Relaxed structures: BaSrHfZrO6

In BaSrHfZrO6, one Ba atom in 4 was replaced by Sc or Rb. All runs used one cell of 40 atoms, in which the atoms and the lattice relaxed.

BaSrHfZrO6 (P21), relaxed in PBEsol:
{"group": "P2_1", "cell": {"a": 5.846, "b": 5.84, "c": 8.229, "beta": 90.02}, "sites": [["Ba", "2a", 0.2447, 0.5009, 0.0001], ["Hf", "2a", 0.2495, 0.9918, 0.2544], ["O", "2a", 0.0164, 0.2616, 0.7733], ["O", "2a", 0.0179, 0.2604, 0.2268], ["O", "2a", 0.1804, 0.0071, 0.4994], ["O", "2a", 0.2976, 0.9919, 0.001], ["O", "2a", 0.482, 0.7269, 0.2888], ["O", "2a", 0.4838, 0.7254, 0.7113], ["Sr", "2a", 0.2523, 0.4733, 0.4999], ["Zr", "2a", 0.2493, 0.9917, 0.7455]]}

Sc substituting for Ba in BaSrHfZrO6 (P21), 1 in 4, spin-polarized, relaxed in PBEsol (doubtful: the result may have an error that comes from the set-up or the analysis):
40
Lattice="-5.8019 5.7657 -0.0058 5.8649 5.8291 -0.0011 -0.0333 -5.7925 -8.1907" pbc="T T T"
O 1.457 -3.534 -8.18
O 1.655 2.588 -8.19
Sc -5.229 0.2 -8.147
O 0.289 4.56 -6.632
O 0.152 -1.392 -6.438
O -2.747 4.115 -6.263
Zr -1.489 -0.042 -6.124
Hf -4.358 2.795 -6.111
Hf 1.49 2.922 -6.14
O 3.15 4.135 -6.058
Zr -1.457 5.738 -6.095
O -0.09 1.555 -6.008
O -0.034 7.277 -6.003
O 2.81 1.318 -5.791
O -2.96 1.315 -5.636
O -1.15 -0.43 -4.074
Sr 1.36 -0.021 -4.122
Sr -1.463 2.827 -4.059
Sr 4.367 2.852 -4.144
O -4.59 3.2 -4.095
O 1.252 3.229 -4.113
O -1.126 5.379 -4.112
Sr 1.381 5.773 -4.079
O 2.883 1.339 -2.559
O 2.849 7.102 -2.409
O -0.1 1.494 -2.211
O -0.07 7.35 -2.19
Zr 1.474 2.816 -2.087
Zr -4.352 2.907 -2.055
O -2.673 4.108 -2.139
Hf -1.45 5.755 -2.083
Hf 4.373 5.775 -2.121
O 3.109 4.161 -1.939
O 0.185 4.422 -1.768
O -5.543 4.577 -1.546
Ba -1.456 3.004 -0.009
Ba 1.535 5.794 -0.005
O -1.542 5.932 -0.012
O 4.342 6.09 -0.019
Ba -1.359 8.614 -0.006

Rb substituting for Ba in BaSrHfZrO6 (P21), 1 in 4, relaxed in PBEsol:
40
Lattice="-5.8601 5.8502 0.0004 5.8498 5.84 -0.0003 0.0071 -5.8452 -8.2369" pbc="T T T"
O 1.718 -2.874 -8.228
O 1.723 2.823 -8.228
O -0.114 -4.292 -6.31
O 0.082 -1.426 -6.29
O -0.053 1.483 -6.345
O 0.001 4.342 -6.272
Hf -4.388 2.868 -6.151
Zr -1.476 -0.044 -6.149
Hf 1.47 2.882 -6.15
Zr -1.456 5.804 -6.148
O 2.836 1.338 -5.881
O -2.968 1.394 -5.866
O -2.895 4.303 -5.858
O 3 4.257 -5.852
Sr 1.465 -0.12 -4.156
O -1.082 0.047 -4.116
Sr -1.445 2.805 -4.126
Sr 4.411 2.8 -4.109
O -4.75 2.911 -4.122
O 1.105 2.898 -4.122
Sr 1.463 5.724 -4.083
O -1.082 5.892 -4.112
O -3.012 1.337 -2.355
O 2.898 1.38 -2.37
O -2.844 4.272 -2.384
O 2.966 4.306 -2.38
Zr 1.465 2.858 -2.085
Hf -1.479 5.801 -2.091
Hf 4.393 5.799 -2.089
Zr 1.462 8.731 -2.086
O -0.017 10.195 -1.964
O -0.131 1.543 -1.926
O 0.068 4.424 -1.948
O -0.067 7.323 -1.892
Ba -1.431 2.912 0
Rb -4.411 5.827 0
O -1.603 5.778 -0.008
Ba 1.414 5.825 0
O 4.114 5.785 -0.009
Ba -1.434 8.756 0
